Relaxed structures: LiZrSiP

Films of LiZrSiP with (100) faces were cut to different thicknesses. Each has the bulk's composition, and bare surfaces. Indices refer to the conventional cell of the ordered crystal (P4/nmm). The in-plane lattice was held at the bulk's, and all atoms relaxed.

The (100) surface of LiZrSiP (P4/nmm), 3.5 Å film, relaxed in LDA (GPAW):
8
Lattice="3.5314 0 0 0 9.6048 0 0 0 14.7684" pbc="T T F"
Li 0 5.051 6.153
Zr 1.766 2.072 6.618
Si 0 9.55 6.566
P 1.766 6.397 6.945
P 0 3.208 7.824
Si 1.766 0.055 8.202
Zr 0 7.532 8.151
Li 1.766 4.554 8.616

The (100) surface of LiZrSiP (P4/nmm), 5.3 Å film, relaxed in LDA (GPAW):
12
Lattice="3.5314 0 0 0 9.6048 0 0 0 16.5368" pbc="T T F"
Li 0 5.096 5.94
P 1.766 6.584 6.501
Si 0 9.532 6.526
Zr 1.766 2.024 6.71
P 0 3.006 8.268
Li 1.766 4.8 8.268
Zr 0 7.318 8.268
Si 1.766 9.475 8.268
Zr 1.766 2.024 9.826
P 1.766 6.584 10.036
Si 0 9.532 10.011
Li 0 5.096 10.597

The (100) surface of LiZrSiP (P4/nmm), 7.1 Å film, relaxed in LDA (GPAW):
16
Lattice="3.5314 0 0 0 9.6048 0 0 0 18.3053" pbc="T T F"
Li 0 5.072 6.11
Si 0 0.025 6.568
P 1.766 6.555 6.606
Zr 1.766 2.082 6.713
P 0 3.173 8.17
Li 1.766 4.832 8.216
Zr 0 7.407 8.204
Si 1.766 9.598 8.228
Si 0 0.007 10.077
Zr 1.766 2.198 10.102
Li 0 4.773 10.089
P 1.766 6.432 10.136
Zr 0 7.523 11.592
P 0 3.049 11.7
Si 1.766 9.58 11.738
Li 1.766 4.532 12.196
